Relaxed structures: YS2

In YS2, one Y atom in 8 was replaced by Zr, La or Hf. All runs used one cell of 24 atoms, in which the atoms and the lattice relaxed.

YS2 (C2/m), relaxed in r2SCAN:
{"group": "C2/m", "cell": {"a": 8.835, "b": 4.282, "c": 7.324, "beta": 95.53}, "sites": [["S", "4i", 0.1075, 0.5, 0.455], ["S", "4i", 0.1366, 0, 0.8466], ["Y", "4i", 0.1778, 0, 0.2216]]}

YS2 (C2/m), relaxed in r2SCAN+D3(BJ)-ATM:
{"group": "C2/m", "cell": {"a": 8.816, "b": 4.257, "c": 7.295, "beta": 95.58}, "sites": [["S", "4i", 0.1076, 0.5, 0.4552], ["S", "4i", 0.136, 0, 0.8461], ["Y", "4i", 0.1778, 0, 0.2214]]}

Zr substituting for Y in YS2 (C2/m), 1 in 8, spin-polarized, relaxed in r2SCAN:
24
Lattice="-0.7252 4.2299 7.2436 -0.7252 -4.2299 7.2436 8.837 0 0.0017" pbc="T T T"
S 7.59 0 1.1
Zr 1.377 0 1.642
S 5.033 0 3.3
S 7.5 -2.079 3.948
S 3.05 0 3.879
S 7.5 2.079 3.948
Y 2.28 -2.118 5.649
Y 2.28 2.118 5.649
Y 6.704 0 5.658
S 4.993 -2.113 6.133
S 0.608 0 6.149
S 4.993 2.113 6.133
S 2.36 -2.2 8.376
S 6.801 0 8.378
S 2.36 2.2 8.376
Y 5.107 -2.132 8.848
Y 5.107 2.132 8.848
Y 0.691 0 8.854
S -0.093 -2.203 10.48
S 4.302 0 10.525
S -0.093 2.203 10.48
S 2.342 0 11.192
Y 5.991 0 12.868
S -0.144 0 13.454

Zr substituting for Y in YS2 (C2/m), 1 in 8, spin-polarized, relaxed in PBEsol:
24
Lattice="-0.7337 4.1757 7.1126 -0.7337 -4.1757 7.1126 8.7546 0 -0.017" pbc="T T T"
S 7.553 0 1.091
Zr 1.372 0 1.566
S 4.989 0 3.237
S 2.993 0 3.793
S 7.407 -2.041 3.864
S 7.407 2.041 3.864
Y 2.249 -2.081 5.544
Y 2.249 2.081 5.544
Y 6.627 0 5.56
S 4.924 -2.097 5.992
S 0.574 0 6.023
S 4.924 2.097 5.992
S 2.315 -2.19 8.245
S 2.315 2.19 8.245
S 6.724 0 8.253
Y 5.04 -2.108 8.675
Y 0.656 0 8.697
Y 5.04 2.108 8.675
S -0.097 -2.198 10.282
S 4.247 0 10.303
S -0.097 2.198 10.282
S 2.284 0 10.992
Y 5.915 0 12.611
S -0.163 0 13.169

Zr substituting for Y in YS2 (C2/m), 1 in 8, spin-polarized, relaxed in r2SCAN+D3(BJ)-ATM:
24
Lattice="-0.7277 4.2044 7.215 -0.7277 -4.2044 7.215 8.8177 0 -0.0033" pbc="T T T"
S 7.578 0 1.096
Zr 1.373 0 1.631
S 5.021 0 3.286
S 7.481 -2.066 3.927
S 3.041 0 3.861
S 7.481 2.066 3.927
Y 2.272 -2.105 5.626
Y 6.686 0 5.634
Y 2.272 2.105 5.626
S 4.974 -2.1 6.102
S 0.597 0 6.12
S 4.974 2.1 6.102
S 2.354 -2.187 8.345
S 6.786 0 8.345
S 2.354 2.187 8.345
Y 5.091 -2.119 8.808
Y 0.685 0 8.817
Y 5.091 2.119 8.808
S -0.098 -2.189 10.441
S -0.098 2.189 10.441
S 4.287 0 10.481
S 2.33 0 11.144
Y 5.97 0 12.814
S -0.156 0 13.396

La substituting for Y in YS2 (C2/m), 1 in 8, relaxed in r2SCAN:
24
Lattice="-0.7199 4.3342 7.3289 -0.7199 -4.3342 7.3289 8.8531 0 0.0101" pbc="T T T"
S 7.435 0 1.132
La 1.41 0 1.674
S 5.052 0 3.323
S 7.497 -2.201 4.015
S 7.497 2.201 4.015
S 3.129 0 4.109
Y 2.303 -2.176 5.704
Y 6.72 0 5.689
Y 2.303 2.176 5.704
S 5.043 -2.164 6.205
S 0.601 0 6.161
S 5.043 2.164 6.205
S 2.42 -2.08 8.43
S 6.81 0 8.431
S 2.42 2.08 8.43
Y 0.694 0 8.923
Y 5.119 -2.139 8.954
Y 5.119 2.139 8.954
S -0.106 -2.055 10.703
S 4.334 0 10.682
S -0.106 2.055 10.703
S 2.362 0 11.315
Y 5.977 0 13.05
S -0.117 0 13.506

La substituting for Y in YS2 (C2/m), 1 in 8, relaxed in PBEsol:
24
Lattice="-0.7141 4.3195 7.1611 -0.7141 -4.3195 7.1611 8.7533 0 0.0071" pbc="T T T"
S 7.35 0 1.152
La 1.397 0 1.652
S 5.002 0 3.215
S 7.4 -2.203 3.941
S 7.4 2.203 3.941
S 3.09 0 4.05
Y 6.648 0 5.547
Y 2.277 -2.176 5.573
Y 2.277 2.176 5.573
S 4.987 -2.159 6.027
S 0.6 0 5.967
S 4.987 2.159 6.027
S 2.385 -2.073 8.268
S 6.729 0 8.256
S 2.385 2.073 8.268
Y 5.056 -2.128 8.744
Y 0.679 0 8.698
Y 5.056 2.128 8.744
S -0.1 -2.035 10.439
S 4.292 0 10.424
S -0.1 2.035 10.439
S 2.316 0 11.06
Y 5.909 0 12.767
S -0.121 0 13.178

La substituting for Y in YS2 (C2/m), 1 in 8, relaxed in r2SCAN+D3(BJ)-ATM:
24
Lattice="-0.7209 4.3115 7.2968 -0.7209 -4.3115 7.2968 8.8329 0 0.0069" pbc="T T T"
S 7.422 0 1.13
La 1.407 0 1.666
S 5.04 0 3.305
S 7.478 -2.19 3.995
S 7.478 2.19 3.995
S 3.121 0 4.09
Y 2.296 -2.166 5.678
Y 6.703 0 5.661
Y 2.296 2.166 5.678
S 0.595 0 6.129
S 5.025 -2.153 6.172
S 5.025 2.153 6.172
S 2.415 -2.069 8.396
S 6.796 0 8.394
S 2.415 2.069 8.396
Y 5.105 -2.127 8.912
Y 0.688 0 8.881
Y 5.105 2.127 8.912
S 4.321 0 10.634
S -0.11 -2.043 10.656
S -0.11 2.043 10.656
S 2.352 0 11.264
Y 5.959 0 12.993
S -0.126 0 13.443

Hf substituting for Y in YS2 (C2/m), 1 in 8, relaxed in r2SCAN:
24
Lattice="-0.7471 4.1817 7.2419 -0.7471 -4.1817 7.2419 8.8841 0 -0.0206" pbc="T T T"
S 7.709 0 1.077
Hf 1.414 0 1.605
S 5.05 0 3.301
S 3.039 0 3.835
S 7.525 -2.037 3.921
S 7.525 2.037 3.921
Y 2.272 -2.092 5.625
Y 6.714 0 5.648
Y 2.272 2.092 5.625
S 4.978 -2.105 6.143
S 4.978 2.105 6.143
S 0.588 0 6.167
S 2.332 -2.225 8.366
S 6.839 0 8.362
S 2.332 2.225 8.366
Y 5.131 -2.114 8.85
Y 5.131 2.114 8.85
Y 0.665 0 8.863
S -0.103 -2.216 10.469
S 4.296 0 10.488
S -0.103 2.216 10.469
S 2.307 0 11.173
Y 5.979 0 12.819
S -0.191 0 13.474

Hf substituting for Y in YS2 (C2/m), 1 in 8, relaxed in PBEsol:
24
Lattice="-0.7448 4.1364 7.1244 -0.7448 -4.1364 7.1244 8.7951 0 -0.0266" pbc="T T T"
S 7.636 0 1.074
Hf 1.4 0 1.562
S 5.009 0 3.247
S 7.437 -2.008 3.844
S 2.987 0 3.773
S 7.437 2.008 3.844
Y 2.248 -2.064 5.541
Y 2.248 2.064 5.541
Y 6.639 0 5.568
S 4.925 -2.088 6.01
S 0.56 0 6.044
S 4.925 2.088 6.01
S 2.308 -2.195 8.254
S 6.766 0 8.255
S 2.308 2.195 8.254
Y 5.068 -2.095 8.689
Y 0.651 0 8.713
Y 5.068 2.095 8.689
S -0.102 -2.192 10.307
S 4.261 0 10.307
S -0.102 2.192 10.307
S 2.269 0 10.995
Y 5.917 0 12.609
S -0.199 0 13.225

Hf substituting for Y in YS2 (C2/m), 1 in 8, relaxed in r2SCAN+D3(BJ)-ATM:
24
Lattice="-0.7483 4.1577 7.2146 -0.7483 -4.1577 7.2146 8.8634 0 -0.0241" pbc="T T T"
S 7.692 0 1.072
Hf 1.41 0 1.6
S 5.038 0 3.289
S 3.031 0 3.82
S 7.504 -2.026 3.903
S 7.504 2.026 3.903
Y 2.264 -2.079 5.605
Y 6.695 0 5.626
Y 2.264 2.079 5.605
S 4.96 -2.093 6.113
S 0.578 0 6.139
S 4.96 2.093 6.113
S 2.33 -2.21 8.336
S 6.821 0 8.332
S 2.33 2.21 8.336
Y 5.114 -2.103 8.81
Y 0.661 0 8.827
Y 5.114 2.103 8.81
S -0.106 -2.201 10.43
S 4.28 0 10.449
S -0.106 2.201 10.43
S 2.301 0 11.126
Y 5.962 0 12.768
S -0.197 0 13.419
